Crystal record: ZrSnPtTe6 (Cm)

ZrSnPtTe6 was modelled from TiSnPtS6 (Cm; itself made from SnS2 by substitution) by replacing S by Te, then replacing Ti by Zr.

Method
We optimised the atoms and lattice with plane-wave r2SCAN in VASP, keeping the symmetry. We then ran the hybrid HSE06 (VASP) on the result. For comparison we relaxed it with PBEsol (VASP) and the machine-learned potential MACE-MPA-0.

Computing times, on virtual CPUs of a shared AMD EPYC server
Method | k-points | One run
r2SCAN (VASP) | 8×8×4 | 3 min on 12 CPUs
PBEsol (VASP) | 8×8×4 | 2.3 min on 6 CPUs
HSE06 (VASP) | 4×4×2 | 9.3 min on 16 CPUs
MACE-MPA-0 | n/a | under 1 s on 1 CPU
One run is the wall time to compute the 9-atom cell from scratch, at fixed geometry with those k-points, plus any analysis of its bands, orbitals and charges, which differs between methods.

Spin-orbit coupling is left out of the properties listed below, though the crystal holds Pt and Te. The density of states is a broadened average over interpolated bands, and can be 20% or more from the value at the Fermi level itself.

Structure
data_ZrSnPtTe6
_symmetry_space_group_name_H-M 'Cm'
_symmetry_Int_Tables_number 8
_cell_length_a 15.938
_cell_length_b 4.058
_cell_length_c 9.264
_cell_angle_alpha 90
_cell_angle_beta 107.96
_cell_angle_gamma 90
loop_
_atom_site_label
_atom_site_fract_x
_atom_site_fract_y
_atom_site_fract_z
Te1 0.8075 0 0.8281
Te2 0.1883 0 0.1332
Te3 0.1439 0 0.5513
Te4 0.5041 0 0.78
Te5 0.4806 0 0.2191
Te6 0.8674 0 0.473
Zr1 0.6839 0 0.3647
Sn1 0.997 0 0.0046
Pt1 0.3273 0 0.646

Stability
At 0 K, MACE-MPA-0 finds almost no stiffness against one strain.

Properties
Property | r2SCAN | HSE06 | PBEsol | MACE-MPA-0
Band gap (eV) | 0.32 | 0.59 | 0.00 | n/a
Formation energy (eV/atom) | −0.507 | n/a | −0.420 | −0.456
Volume per atom (Å³) | 31.67 | n/a | 28.31 | 32.29
Density of states at E_F (states/eV per atom) | n/a | n/a | 0.33 | n/a

In r2SCAN the gap is indirect; the valence edge is mainly Te p; the conduction edge is mainly Te p and Pt d.